Computed properties of BiSbV2O8 (P422)

This crystal was derived from BiVO4 (Pc; itself made from HfO2 by substitution) by replacing 50% of the Bi by Sb in an ordered pattern.

Method
Structure relaxed by PBEsol in the program VASP. Also run on that structure: the hybrid HSE06 (our DFT code). Relaxed separately: PBE+U (Quantum ESPRESSO; U = 2.75 eV on V 3d with ortho-atomic projectors) and the machine-learned potential PET-OMAD-S.

Computing times, on virtual CPUs of a shared Intel Xeon (Granite Rapids) server
Method | k-points | One run
PBEsol (VASP) | 5×5×5 | not given
PBE+U (Quantum ESPRESSO) | 5×5×5 | not given
r2SCAN (our DFT code) | 5×5×5 | 38 s on 1 CPU
HSE06 (our DFT code) | 3×3×3 | 91 s on 1 CPU
PET-OMAD-S | n/a | under 1 s on 1 CPU
One run is the wall time to compute the 12-atom cell from scratch, at fixed geometry with those k-points, plus any analysis of its bands, orbitals and charges, which differs between methods.

A machine-learned potential finds that this structure, once disturbed, distorts and gains at least 25 meV per atom. Spin-orbit coupling is left out of the properties listed below, though the crystal holds Bi. In PBEsol, the conduction edge lies off the points of symmetry and was only roughly located, which at times puts the electron mass 10% or more off.

Structure
data_BiSbV2O8
_symmetry_space_group_name_H-M 'P422'
_symmetry_Int_Tables_number 89
_cell_length_a 5.497
_cell_length_b 5.497
_cell_length_c 4.791
_cell_angle_alpha 90
_cell_angle_beta 90
_cell_angle_gamma 90
loop_
_atom_site_label
_atom_site_fract_x
_atom_site_fract_y
_atom_site_fract_z
O1 0.3332 0.1746 0.2648
V1 0 0.5 0.5
Sb1 0.5 0.5 0
Bi1 0 0 0

V has 4 O at 1.74 Å; Bi has 8 O at 2.43 Å; Sb has 8 O at 2.38 Å.

Stability
At 0 K, PBEsol finds it unstable, with imaginary vibration at the zone centre (down to 123i cm⁻¹).

Properties
Band gap (eV): PBEsol gives 0.73, HSE06 gives 1.52, PBE+U gives 1.15
Formation energy (eV/atom): PBEsol gives −1.952
Volume per atom (Å³): PBEsol gives 12.07, PBE+U gives 12.67, PET-OMAD-S gives 12.12
Harmonic-mean electron mass (m_e): PBEsol gives 0.781
Harmonic-mean hole mass (m_e): PBEsol gives 0.30, PBE+U gives 0.43

In PBEsol the gap is indirect; the valence edge is mainly O p; the conduction edge is mainly V d.